Orthorhombic Pb2Mg3S4Se from first principles

This crystal was modelled from Pb2Zn3S4Se (Imm2; itself made from Zn5S4Se by substitution) by replacing Zn by Mg.

Method
Structure relaxed by PBEsol in the program VASP. Relaxed separately: the machine-learned potential PET-OMat-S.

Computing times, on virtual CPUs of a shared server
Method | k-points | One run
PBEsol (VASP) | 7×7×7 | 4.5 min on 2 CPUs
PET-OMat-S | n/a | under 1 s on 1 CPU
One run is the wall time to compute the 10-atom cell from scratch, at fixed geometry with those k-points, plus any analysis of its bands, orbitals and charges, which differs between methods.

A machine-learned potential finds that this structure, once disturbed, distorts and gains at least 24 meV per atom. Spin-orbit coupling is left out of the properties listed below, though the crystal holds Pb. The formation energy's elemental references include the S8 molecule. In PBEsol, the valence edge lies off the points of symmetry and was only roughly located, which at times puts the hole mass 10% or more off.

Structure
data_Pb2Mg3S4Se
_symmetry_space_group_name_H-M 'Imm2'
_symmetry_Int_Tables_number 44
_cell_length_a 4.175
_cell_length_b 4.242
_cell_length_c 31.041
_cell_angle_alpha 90
_cell_angle_beta 90
_cell_angle_gamma 90
loop_
_atom_site_label
_atom_site_fract_x
_atom_site_fract_y
_atom_site_fract_z
S1 0.5 0 0.1471
S2 0 0.5 0.027
S3 0 0.5 0.4438
S4 0.5 0 0.361
Mg1 0 0 0.3189
Mg2 0 0 0.4847
Mg3 0 0 0.9021
Se1 0 0.5 0.2718
Pb1 0 0 0.7066
Pb2 0 0 0.0869

Properties
Property | PBEsol | PET-OMat-S
Band gap (eV) | 0.85 | n/a
Formation energy (eV/atom) | −0.911 | −0.952
Volume per atom (Å³) | 27.49 | 28.46
Harmonic-mean electron mass (m_e) | 1.051 | n/a
Harmonic-mean hole mass (m_e) | 1.28 | n/a

In PBEsol the gap is indirect; the valence edge is mainly S p and Pb s; the conduction edge is mainly Pb p. Local-orbital PBE in the program SIESTA disagrees on the harmonic-mean electron mass, giving 1.315 m_e.

Stability
At 0 K, PET-OMat-S finds it unstable, with imaginary vibration at the zone centre (down to 39i cm⁻¹).